Relaxed structures: Ba2Ag2Te2Se

In Ba2Ag2Te2Se, every Ag atom was replaced by Na, Cu or Au. Each began in the structure of Ba2Ag2Te2Se, and the atoms and the lattice relaxed within its symmetry.

Ba2Ag2Te2Se (C2/m), relaxed in HSE06 (VASP):
{"group": "C2/m", "cell": {"a": 15.346, "b": 4.787, "c": 7.042, "beta": 108.58}, "sites": [["Ag", "4i", 0.0921, 0, 0.7353], ["Ba", "4i", 0.1493, 0.5, 0.1809], ["Se", "2a", 0, 0, 0], ["Te", "4i", 0.1716, 0.5, 0.6891]]}

Ba2Na2Te2Se (C2/m), relaxed in PBEsol (VASP):
{"group": "C2/m", "cell": {"a": 16.019, "b": 4.921, "c": 6.961, "beta": 111.22}, "sites": [["Ba", "4i", 0.1489, 0.5, 0.1872], ["Na", "4i", 0.0893, 0, 0.7238], ["Se", "2a", 0, 0, 0], ["Te", "4i", 0.1884, 0.5, 0.7064]]}

Ba2Na2Te2Se (C2/m), relaxed in r2SCAN (VASP):
{"group": "C2/m", "cell": {"a": 16.127, "b": 4.946, "c": 7.147, "beta": 111.39}, "sites": [["Ba", "4i", 0.1508, 0.5, 0.1884], ["Na", "4i", 0.0848, 0, 0.7256], ["Se", "2a", 0, 0, 0], ["Te", "4i", 0.1822, 0.5, 0.6997]]}

Ba2Cu2Te2Se (C2/m), relaxed in PBEsol (VASP):
{"group": "C2/m", "cell": {"a": 14.367, "b": 4.526, "c": 6.975, "beta": 101.17}, "sites": [["Ba", "4i", 0.1386, 0.5, 0.213], ["Cu", "4i", 0.1164, 0, 0.8002], ["Se", "2a", 0, 0, 0], ["Te", "4i", 0.1761, 0.5, 0.7168]]}

Ba2Cu2Te2Se (C2/m), relaxed in r2SCAN (VASP):
{"group": "C2/m", "cell": {"a": 14.52, "b": 4.573, "c": 7.114, "beta": 101.85}, "sites": [["Ba", "4i", 0.1412, 0.5, 0.2096], ["Cu", "4i", 0.1099, 0, 0.7891], ["Se", "2a", 0, 0, 0], ["Te", "4i", 0.1699, 0.5, 0.7098]]}

Ba2Au2Te2Se (C2/m), relaxed in PBEsol (VASP):
{"group": "C2/m", "cell": {"a": 15.029, "b": 4.72, "c": 6.922, "beta": 101.79}, "sites": [["Au", "4i", 0.1255, 0, 0.7824], ["Ba", "4i", 0.1387, 0.5, 0.1784], ["Se", "2a", 0, 0, 0], ["Te", "4i", 0.1857, 0.5, 0.6903]]}

Ba2Au2Te2Se (C2/m), relaxed in r2SCAN (VASP):
{"group": "C2/m", "cell": {"a": 15.152, "b": 4.772, "c": 7.095, "beta": 104.56}, "sites": [["Au", "4i", 0.1165, 0, 0.7682], ["Ba", "4i", 0.1437, 0.5, 0.1746], ["Se", "2a", 0, 0, 0], ["Te", "4i", 0.1749, 0.5, 0.6828]]}

Ba2Au2Te2Se (C2/m), held on the lattice of Ba2Ag2Te2Se, relaxed in HSE06 (VASP):
{"group": "C2/m", "cell": {"a": 15.325, "b": 4.786, "c": 7.041, "beta": 108.9}, "sites": [["Au", "4i", 0.1077, 0, 0.759], ["Ba", "4i", 0.1483, 0.5, 0.1732], ["Se", "2a", 0, 0, 0], ["Te", "4i", 0.1676, 0.5, 0.6822]]}

Ba2Au2Te2Se (C2/m), held on the lattice of Ba2Ag2Te2Se, relaxed in PBEsol (VASP):
{"group": "C2/m", "cell": {"a": 14.855, "b": 4.71, "c": 6.955, "beta": 111.22}, "sites": [["Au", "4i", 0.0858, 0, 0.7192], ["Ba", "4i", 0.1555, 0.5, 0.159], ["Se", "2a", 0, 0, 0], ["Te", "4i", 0.1559, 0.5, 0.6579]]}

Ba2Au2Te2Se (C2/m), held on the lattice of Ba2Ag2Te2Se, relaxed in r2SCAN (VASP):
{"group": "C2/m", "cell": {"a": 15.173, "b": 4.775, "c": 7.052, "beta": 110.91}, "sites": [["Au", "4i", 0.0953, 0, 0.7343], ["Ba", "4i", 0.1536, 0.5, 0.1626], ["Se", "2a", 0, 0, 0], ["Te", "4i", 0.158, 0.5, 0.6637]]}
